Relaxed structures: VF4

In VF4, the spins of the V atoms were started parallel, alternating in sign from one plane of V to the next, or absent. The atoms, the lattice and the sizes of the moments relaxed in each state.

VF4 (P21/c), spins ferromagnetic, relaxed in r2SCAN+D3(BJ) (VASP) (doubtful):
{"group": "P2_1/c", "cell": {"a": 5.21, "b": 4.937, "c": 5.331, "beta": 118.17}, "sites": [["F", "4e", 0.1036, 0.6856, 0.8531], ["F", "4e", 0.3524, 0.1241, 0.136], ["V", "2a", 0, 0, 0]]}

VF4 (P21/c), spins ferromagnetic, relaxed in rev-vdW-DF2 (VASP):
{"group": "P2_1/c", "cell": {"a": 5.315, "b": 4.985, "c": 5.347, "beta": 118.12}, "sites": [["F", "4e", 0.1006, 0.6853, 0.8535], ["F", "4e", 0.3484, 0.1206, 0.1368], ["V", "2a", 0, 0, 0]]}

VF4 (P21/c), spins ferromagnetic, relaxed in vdW-DF-cx (SIESTA):
{"group": "P2_1/c", "cell": {"a": 5.451, "b": 4.945, "c": 5.312, "beta": 117.63}, "sites": [["F", "4e", 0.1042, 0.6817, 0.859], ["F", "4e", 0.3345, 0.1263, 0.1298], ["V", "2a", 0, 0, 0]]}

VF4 (P21/c), spins alternating (001) planes, relaxed in r2SCAN+D3(BJ) (VASP) (doubtful):
{"group": "P2_1/c", "cell": {"a": 5.206, "b": 4.969, "c": 5.339, "beta": 118.29}, "sites": [["F", "4e", 0.1014, 0.19, 0.3489], ["F", "4e", 0.3545, 0.6202, 0.6403], ["V", "2a", 0, 0, 0]]}

VF4 (P21/c), spins alternating (001) planes, relaxed in rev-vdW-DF2 (VASP):
{"group": "P2_1/c", "cell": {"a": 5.309, "b": 5.038, "c": 5.362, "beta": 118.41}, "sites": [["F", "4e", 0.097, 0.1928, 0.3462], ["F", "4e", 0.3521, 0.614, 0.6442], ["V", "2a", 0, 0, 0]]}

VF4 (P21/c), spins alternating (001) planes, relaxed in vdW-DF-cx (SIESTA):
{"group": "P2_1/c", "cell": {"a": 5.452, "b": 4.955, "c": 5.334, "beta": 117.68}, "sites": [["F", "4e", 0.1051, 0.6875, 0.8538], ["F", "4e", 0.3345, 0.1265, 0.1326], ["V", "2a", 0, 0, 0]]}

VF4 (P21/c), no spin, relaxed in r2SCAN+D3(BJ) (VASP):
{"group": "P2_1/c", "cell": {"a": 4.822, "b": 5.393, "c": 5.395, "beta": 124.0}, "sites": [["F", "4e", 0, 0.7499, 0.7501], ["F", "4e", 0.4351, 0, 0.2174], ["V", "2a", 0, 0, 0]]}

VF4 (P21/c), no spin, relaxed in rev-vdW-DF2 (VASP):
{"group": "P2_1/c", "cell": {"a": 4.95, "b": 5.422, "c": 5.422, "beta": 123.19}, "sites": [["F", "4e", 0.0001, 0.25, 0.2501], ["F", "4e", 0.4225, 0.5001, 0.7111], ["V", "2a", 0, 0, 0]]}

VF4 (P21/c), no spin, relaxed in vdW-DF-cx (SIESTA):
{"group": "P2_1/c", "cell": {"a": 5.026, "b": 5.419, "c": 5.42, "beta": 122.58}, "sites": [["F", "4e", 0.0016, 0.2499, 0.7507], ["F", "4e", 0.4116, 0.5017, 0.7057], ["V", "2a", 0, 0, 0]]}
